Relaxed structures: BaMg2

Films of BaMg2 with (10-10) faces were cut to different thicknesses. Each has the bulk's composition, and bare surfaces. The in-plane lattice was held at the bulk's, and all atoms relaxed.

The (10-10) surface of BaMg2 (P63/mmc), 11.4 Å film, relaxed in r2SCAN (VASP):
24
Lattice="6.6649 0 0 0 10.5453 0 0 0 22.4584" pbc="T T F"
Ba 0 0.465 6.386
Ba 0 4.808 6.386
Mg 3.332 2.636 6.662
Mg 1.75 7.909 7.66
Mg 4.915 7.909 7.66
Mg 3.332 5.29 8.355
Mg 3.332 10.528 8.355
Mg 1.636 2.636 9.2
Mg 5.029 2.636 9.2
Ba 0 5.87 10.344
Ba 0 9.948 10.344
Mg 3.332 7.909 10.353
Ba 3.332 0.597 12.115
Mg 0 2.636 12.106
Ba 3.332 4.675 12.115
Mg 1.697 7.909 13.259
Mg 4.968 7.909 13.259
Mg 0 0.017 14.103
Mg 0 5.256 14.103
Mg 1.583 2.636 14.799
Mg 5.082 2.636 14.799
Mg 0 7.909 15.797
Ba 3.332 5.738 16.072
Ba 3.332 10.08 16.072

The (10-10) surface of BaMg2 (P63/mmc), 11.4 Å film, relaxed in PBEsol (VASP):
24
Lattice="6.553 0 0 0 10.4416 0 0 0 22.4584" pbc="T T F"
Ba 0 0.492 6.483
Ba 0 4.729 6.483
Mg 3.276 2.61 6.688
Mg 1.676 7.831 7.676
Mg 4.877 7.831 7.676
Mg 3.276 5.24 8.408
Mg 3.276 10.422 8.408
Mg 1.608 2.61 9.255
Mg 4.945 2.61 9.255
Ba 0 5.814 10.353
Mg 3.276 7.831 10.361
Ba 0 9.849 10.353
Ba 3.276 0.593 12.105
Mg 0 2.61 12.097
Ba 3.276 4.628 12.105
Mg 1.669 7.831 13.204
Mg 4.884 7.831 13.204
Mg 0 0.02 14.05
Mg 0 5.201 14.05
Mg 1.601 2.61 14.782
Mg 4.952 2.61 14.782
Mg 0 7.831 15.77
Ba 3.276 5.713 15.976
Ba 3.276 9.95 15.976
